Relaxed structures: Cd4S3Te

In Cd4S3Te, one Cd atom in 16 (site 2 of 4) was replaced by In or Tl. All runs used one cell of 32 atoms, in which the atoms and the lattice relaxed.

Cd4S3Te (Pm), relaxed in r2SCAN+D4:
{"group": "Pm", "cell": {"a": 6.945, "b": 4.261, "c": 7.378, "beta": 90.13}, "sites": [["Cd", "1a", 0.0088, 0, 0.0011], ["Cd", "1a", 0.5133, 0, 0.69], ["Cd", "1b", 0.5145, 0.5, 0.1443], ["Cd", "1b", 0.9637, 0.5, 0.4983], ["S", "1a", 0.3773, 0, 0.0051], ["S", "1a", 0.8771, 0, 0.6748], ["S", "1b", 0.8809, 0.5, 0.1576], ["Te", "1b", 0.3684, 0.5, 0.4953]]}

In substituting for Cd (site 2 of 4) in Cd4S3Te (Pm), 1 in 16, relaxed in r2SCAN:
32
Lattice="-6.9764 0 7.4301 6.9939 0 7.4467 6.9852 8.5992 0.0083" pbc="T T T"
Cd 3.59 4.307 2.311
S -0.851 0 2.433
Te 2.586 2.152 3.746
Cd -0.242 2.174 3.75
Te 2.582 6.45 3.76
Cd 6.743 6.425 3.759
S -0.822 2.148 6.27
S 6.162 2.154 6.266
S 6.163 6.451 6.279
Cd 3.578 2.149 6.363
Cd -3.375 2.173 6.356
Cd 3.61 6.426 6.365
Cd 10.563 6.451 6.371
In -6.94 0 7.428
S -4.343 0 7.392
Cd 0.061 0 7.425
S 2.649 0 7.407
Cd 0.07 4.28 7.443
S 2.648 4.296 7.409
S 9.634 4.303 7.417
Cd 7.055 4.319 7.452
Cd 3.599 4.292 9.749
Cd -3.38 0 9.751
Cd 3.58 0 9.753
S -0.845 0 9.851
S -0.849 4.306 9.857
S 6.137 4.293 9.865
Cd -0.238 2.152 11.138
Cd 6.747 6.447 11.147
Te 2.591 2.149 11.198
Te 2.595 6.447 11.184
S 6.171 6.445 13.704

In substituting for Cd (site 2 of 4) in Cd4S3Te (Pm), 1 in 16, relaxed in PBEsol:
32
Lattice="-6.9109 0 7.3598 6.929 0 7.3769 6.92 8.5138 0.0086" pbc="T T T"
Cd 3.557 4.266 2.289
S -0.844 0 2.42
Te 2.561 2.133 3.714
Cd -0.239 2.155 3.715
Te 2.555 6.387 3.727
Cd 6.681 6.358 3.724
S -0.812 2.128 6.21
S 6.107 2.139 6.202
S 6.108 6.386 6.219
Cd 3.55 2.125 6.305
Cd -3.341 2.154 6.296
Cd 3.579 6.36 6.304
Cd 10.469 6.388 6.314
S -4.296 0 7.318
S 2.622 0 7.336
S 2.623 4.251 7.338
S 9.543 4.262 7.347
In -6.876 0 7.359
Cd 0.059 0 7.354
Cd 0.071 4.236 7.376
Cd 6.991 4.278 7.384
Cd -3.354 0 9.659
Cd 3.548 0 9.659
Cd 3.566 4.248 9.657
S -0.84 0 9.756
S -0.84 4.262 9.765
S 6.08 4.252 9.773
Cd -0.236 2.127 11.031
Cd 6.684 6.386 11.04
Te 2.564 2.127 11.095
Te 2.57 6.381 11.083
S 6.116 6.375 13.571

In substituting for Cd (site 2 of 4) in Cd4S3Te (Pm), 1 in 16, relaxed in r2SCAN+D4:
32
Lattice="-6.948 0 7.3978 6.9665 0 7.4153 6.9572 8.5649 0.0087" pbc="T T T"
Cd 3.576 4.29 2.301
S -0.847 0 2.424
Te 2.574 2.143 3.73
Cd -0.245 2.165 3.736
Te 2.569 6.424 3.745
Cd 6.712 6.4 3.745
S -0.816 2.139 6.246
S 6.139 2.148 6.239
Cd 3.566 2.141 6.336
Cd -3.359 2.164 6.33
Cd 3.598 6.401 6.339
S 6.141 6.426 6.255
Cd 10.524 6.424 6.345
In -6.911 0 7.394
S -4.324 0 7.357
Cd 0.064 0 7.393
S 2.64 0 7.374
Cd 0.072 4.263 7.411
S 2.638 4.279 7.375
Cd 7.029 4.302 7.419
S 9.595 4.286 7.384
Cd -3.365 0 9.707
Cd 3.567 0 9.711
Cd 3.586 4.274 9.708
S -0.839 0 9.809
S -0.843 4.29 9.814
S 6.114 4.275 9.823
Cd -0.241 2.144 11.091
Te 2.583 6.422 11.137
Cd 6.717 6.421 11.1
Te 2.579 2.141 11.152
S 6.148 6.417 13.646

Tl substituting for Cd (site 2 of 4) in Cd4S3Te (Pm), 1 in 16, spin-polarized, relaxed in r2SCAN:
32
Lattice="-7.0065 0 7.43 7.0276 0 7.4499 7.017 8.608 0.0099" pbc="T T T"
Cd 3.602 4.315 2.315
S -0.951 0 2.578
Te 2.584 2.145 3.722
Cd -0.242 2.167 3.759
Te 2.579 6.438 3.779
Cd 6.776 6.441 3.769
S 6.094 2.302 6.185
S -0.787 2.149 6.285
Cd -3.341 2.189 6.349
Cd 3.544 2.171 6.348
S 6.23 6.459 6.295
Cd 3.676 6.419 6.359
Cd 10.561 6.437 6.358
Tl -6.93 0 7.412
S -4.141 0 7.394
Cd 0.076 0 7.446
S 2.666 0 7.412
Cd 0.076 4.295 7.434
S 2.649 4.319 7.418
Cd 7.093 4.313 7.444
S 9.666 4.289 7.428
Cd -3.327 0 9.773
Cd 3.547 0 9.781
S -0.863 4.333 9.841
Cd 3.612 4.293 9.755
S -0.794 0 9.887
S 6.154 4.275 9.851
Cd -0.235 2.197 11.137
Cd 6.782 6.411 11.147
Te 2.589 2.17 11.218
Te 2.594 6.463 11.162
S 6.105 6.306 13.625

Tl substituting for Cd (site 2 of 4) in Cd4S3Te (Pm), 1 in 16, spin-polarized, relaxed in PBEsol:
32
Lattice="-6.9411 0 7.3617 6.962 0 7.3814 6.9515 8.5183 0.0098" pbc="T T T"
Cd 3.569 4.27 2.292
S -0.942 0 2.554
Cd -0.239 2.145 3.725
Te 2.559 2.123 3.692
Te 2.553 6.37 3.747
Cd 6.713 6.373 3.735
S 6.043 2.27 6.129
S -0.779 2.128 6.226
S 6.172 6.391 6.236
Cd 3.516 2.148 6.291
Cd -3.308 2.164 6.292
Cd 3.643 6.354 6.302
Cd 10.468 6.37 6.301
S -4.117 0 7.324
S 2.639 0 7.342
S 2.624 4.274 7.348
Tl -6.871 0 7.35
Cd 0.076 0 7.376
S 9.575 4.244 7.358
Cd 0.075 4.252 7.366
Cd 7.027 4.266 7.375
Cd -3.298 0 9.679
Cd 3.512 0 9.689
Cd 3.579 4.248 9.663
S -0.787 0 9.793
S 6.097 4.23 9.76
S -0.854 4.289 9.75
Cd -0.233 2.173 11.033
Cd 6.718 6.345 11.043
Te 2.563 2.148 11.119
Te 2.57 6.395 11.063
S 6.053 6.249 13.501

Tl substituting for Cd (site 2 of 4) in Cd4S3Te (Pm), 1 in 16, spin-polarized, relaxed in r2SCAN+D4:
32
Lattice="-6.9803 0 7.3971 7.0023 0 7.4178 6.9913 8.5721 0.0103" pbc="T T T"
Cd 3.589 4.298 2.305
S -0.947 0 2.564
Te 2.571 2.136 3.706
Cd -0.244 2.158 3.742
Te 2.566 6.41 3.764
Cd 6.747 6.414 3.752
S 6.073 2.287 6.163
S -0.782 2.142 6.258
Cd -3.325 2.182 6.321
Cd 3.532 2.16 6.322
Cd 3.667 6.39 6.331
S 6.21 6.43 6.268
Cd 10.523 6.412 6.332
Tl -6.898 0 7.381
S -4.124 0 7.358
Cd 0.076 0 7.412
S 2.654 0 7.379
Cd 0.079 4.279 7.401
S 2.639 4.301 7.384
Cd 7.07 4.293 7.411
S 9.631 4.271 7.394
Cd -3.313 0 9.73
Cd 3.533 0 9.739
Cd 3.6 4.274 9.712
S -0.789 0 9.843
S -0.858 4.315 9.798
S 6.133 4.257 9.808
Cd -0.238 2.187 11.09
Te 2.582 6.436 11.114
Cd 6.753 6.385 11.1
Te 2.577 2.162 11.172
S 6.084 6.285 13.57
